Cubic La3GdPt4Bi4 from first principles

This crystal was built from GdPtBi (F-43m) by replacing 75% of the Gd by La in an ordered pattern.

Method
Structure relaxed by PBE in a DFT program. Relaxed separately: the machine-learned potential SevenNet-0+D3(BJ).

Computing times, on virtual CPUs of a shared Intel Xeon (Granite Rapids) server
Method | k-points | One run
PBE | 4×4×4 | 1.8 min on 2 CPUs
r2SCAN | 4×4×4 | 2.2 min on 4 CPUs
SevenNet-0+D3(BJ) | n/a | under 1 s on 1 CPU
One run is the wall time to compute the 12-atom cell from scratch, at fixed geometry with those k-points, plus any analysis of its bands, orbitals and charges, which differs between methods.

PBE: Without U the 4f levels lie too near the Fermi level. Bulk La3GdPt4Bi4 was computed with parallel spins. At its relaxed geometry under PBE, the lower of two antiparallel starts ends within 15 meV per magnetic atom, so the true order is left open.

Structure
The crystal is cubic (P-43m). Its primitive cell in POSCAR format:
La3GdPt4Bi4
1.0
-6.9292 0 0
0 0 6.9292
0 6.9292 0
La Gd Pt Bi
3 1 4 4
Direct
0.5 0.5 0.5
0.5 0 0
0 0.5 0
0 0 0.5
0.2446 0.7554 0.7446
0.2446 0.2446 0.2554
0.7554 0.7554 0.2554
0.7554 0.2446 0.7446
0 0 0
0 0.5 0.5
0.5 0 0.5
0.5 0.5 0

Properties
Method | Formation energy (eV/atom) | Spin moment per atom (μB) | Volume per atom (Å³) | Bulk modulus (GPa)
PBE | −1.030 | 0.58 | 27.73 | n/a
SevenNet-0+D3(BJ) | −1.019 | n/a | 26.62 | 86

It has no band gap in PBE.

Stability
At 0 K, PBE finds no imaginary vibration at the zone centre. Its PBE energy of mixing from GdPtBi and LaPtBi in the F-43m structure is +4 meV/atom.